Crystal record: Zr3TiSe8 (Cmmm)

Zr3TiSe8 was built from Zr3TiO8 (Cmmm; itself made from ZrO2 by substitution) by replacing O by Se.

HSE06: hybrid DFT (VASP), gave the structure
r2SCAN: meta-GGA DFT (VASP), relaxed for itself
MACE-MPA-0: machine-learned potential, relaxed for itself
r2SCAN+rVV10: meta-GGA DFT (VASP), at the HSE06 geometry

Computing times, on virtual CPUs of a shared Intel Xeon server
Method | k-points | One run
HSE06 (VASP) | 3×3×2 | 8.1 min on 16 CPUs
r2SCAN (VASP) | 4×4×3 | 4 min on 2 CPUs
r2SCAN+rVV10 (VASP) | 4×4×3 | 6.6 min on 2 CPUs
MACE-MPA-0 | n/a | under 1 s on 1 CPU
One run is the wall time to compute the 12-atom cell from scratch, at fixed geometry with those k-points, plus any analysis of its bands, orbitals and charges, which differs between methods. Semilocal runs correct the energies, forces and stresses of HSE06 (VASP) for a coarse k-mesh, and a single run's time leaves them out.

A machine-learned potential finds that this structure, once disturbed, distorts and gains at least 16 meV per atom. The HSE06 k-mesh is coarse, which can put its gap about 0.05 eV off.

The crystal is orthorhombic (Cmmm). Its primitive cell in fractional coordinates:
a, b, c = 6.366, 6.366, 7.549 Å; α, β, γ = 90°, 90°, 89.66°
Se 0.704 0.704 0
Se 0.8063 0.1937 0.2373
Se 0.1937 0.8063 0.2373
Se 0.296 0.296 0
Se 0.6995 0.6995 0.5
Se 0.8063 0.1937 0.7627
Se 0.1937 0.8063 0.7627
Se 0.3005 0.3005 0.5
Ti 0 0 0
Zr 0.5 0.5 0.2454
Zr 0 0 0.5
Zr 0.5 0.5 0.7546

Zr has 6 Se at 2.61 to 2.75 Å; Ti has 6 Se at 2.50 to 2.67 Å.

Property | Method and value
Band gap (eV) | HSE06 gives 0.49, r2SCAN gives 0.14, r2SCAN+rVV10 gives 0.13
Formation energy (eV/atom) | HSE06 gives −1.312, r2SCAN gives −1.358, MACE-MPA-0 gives −1.122
Volume per atom (Å³) | HSE06 gives 25.50, r2SCAN gives 25.78, MACE-MPA-0 gives 26.43
Highest TO phonon at Γ (cm⁻¹) | MACE-MPA-0 gives 208

In HSE06 the conduction edge is mainly Zr d and Ti d.

At 0 K, PBEsol in the program Quantum ESPRESSO finds it unstable against strain.